Crystal record: LuGaTe3 (Cmc21)

This crystal was modelled from ScInTe3 (Cmc21) by replacing In by Ga, then replacing Sc by Lu.

The geometry is from r2SCAN+D3(BJ) (our DFT code, 500 eV cutoff) under symmetry constraints. Values from the hybrid HSE06+D3(BJ) (our DFT code) and rVV10 (our DFT code) follow a separate relaxation.

Computing times, on virtual CPUs of a shared AMD EPYC server
Method | k-points | One run
r2SCAN+D3(BJ) (our DFT code) | 6×4×6 | 3.5 min on 1 CPU
rVV10 (our DFT code) | 6×4×6 | 2.2 min on 1 CPU
r2SCAN+rVV10 (our DFT code) | 6×4×6 | 90 s on 2 CPUs
DD-PBE0 (VASP) | 3×2×3 | not given
HSE06+D3(BJ) (our DFT code) | 4×3×4 | 2.7 min on 4 CPUs
One run is the wall time to compute the 10-atom cell from scratch, at fixed geometry with those k-points, plus any analysis of its bands, orbitals and charges, which differs between methods. One run of DD-PBE0 (VASP) leaves out the run for its permittivity. Semilocal runs correct the energies, forces and stresses of HSE06+D3(BJ) (our DFT code) for a coarse k-mesh, and a single run's time leaves them out.

Spin-orbit coupling is left out of the properties listed below, though the crystal holds Te. HSE06+D3(BJ) (our DFT code): In tests on layered crystals, this functional made a layer's own lattice about 1% too small, and put the layers about 3% too close. The HSE06+D3(BJ) k-mesh is coarse, which can put its gap about 0.05 eV off.

data_LuGaTe3
_symmetry_space_group_name_H-M 'Cmc21'
_symmetry_Int_Tables_number 36
_cell_length_a 4.217
_cell_length_b 22.298
_cell_length_c 6.999
_cell_angle_alpha 90
_cell_angle_beta 90
_cell_angle_gamma 90
loop_
_atom_site_label
_atom_site_fract_x
_atom_site_fract_y
_atom_site_fract_z
Lu1 0 0.1653 0.9939
Ga1 0 0.6162 0.4096
Te1 0 0.0593 0.2637
Te2 0 0.7238 0.2435
Te3 0 0.3975 0.2757

Lu has 6 Te at 2.96 to 3.03 Å; Ga has 4 Te at 2.58 to 2.66 Å.

Property | r2SCAN+D3(BJ) | HSE06+D3(BJ) | rVV10
Band gap (eV) | 0.65 | 0.94 | 0.25
Formation energy (eV/atom) | −0.951 | −0.938 | −0.750
Volume per atom (Å³) | 32.91 | 31.17 | 33.89
Bulk modulus (GPa) | n/a | 32 | 28
Harmonic-mean electron mass (m_e) | 0.267 | 0.256 | n/a
Harmonic-mean hole mass (m_e) | 0.33 | 0.29 | n/a

In r2SCAN+D3(BJ) the gap is direct; the valence edge is mainly Te p. Local-orbital optB88-vdW in the program CP2K has no result, as it failed a test of convergence.

At 0 K, r2SCAN+D3(BJ) finds no imaginary vibration at the zone centre.